Relaxed structures: BaSnO2

In BaSnO2, every Ba atom was replaced by Ca, Ge, Sr or Cd. Each began in the structure of BaSnO2, and the atoms and the lattice relaxed within its symmetry.

BaSnO2 (P4mm), relaxed in PBEsol:
{"group": "P4mm", "cell": {"a": 4.24, "c": 3.985}, "sites": [["Ba", "1b", 0.5, 0.5, 0.6685], ["O", "2c", 0, 0.5, 0.0573], ["Sn", "1a", 0, 0, 0.2168]]}

CaSnO2 (P4mm), relaxed in PBEsol:
{"group": "P4mm", "cell": {"a": 3.922, "c": 4.548}, "sites": [["Ca", "1b", 0.5, 0.5, 0.7696], ["O", "2c", 0, 0.5, 0.0079], ["Sn", "1a", 0, 0, 0.2146]]}

GeSnO2 (P4mm), unstable to distortion according to a learned potential, relaxed in PBEsol:
{"group": "P4mm", "cell": {"a": 3.685, "c": 4.521}, "sites": [["Ge", "1b", 0.5, 0.5, 0.7714], ["O", "2c", 0, 0.5, 0.9866], ["Sn", "1a", 0, 0, 0.2553]]}

SrSnO2 (P4mm), unstable to distortion according to a learned potential, relaxed in PBEsol:
{"group": "P4mm", "cell": {"a": 4.109, "c": 4.016}, "sites": [["O", "2c", 0, 0.5, 0.0347], ["Sn", "1a", 0, 0, 0.2256], ["Sr", "1b", 0.5, 0.5, 0.7051]]}

CdSnO2 (P4mm), unstable to distortion according to a learned potential, relaxed in PBEsol:
{"group": "P4mm", "cell": {"a": 3.913, "c": 4.426}, "sites": [["Cd", "1b", 0.5, 0.5, 0.7707], ["O", "2c", 0, 0.5, 0.0024], ["Sn", "1a", 0, 0, 0.2245]]}

SrSnO2 (P4mm), held on the lattice of BaSnO2, relaxed in PBEsol:
{"group": "P4mm", "cell": {"a": 4.24, "c": 3.985}, "sites": [["O", "2c", 0, 0.5, 0.0346], ["Sn", "1a", 0, 0, 0.2147], ["Sr", "1b", 0.5, 0.5, 0.7162]]}
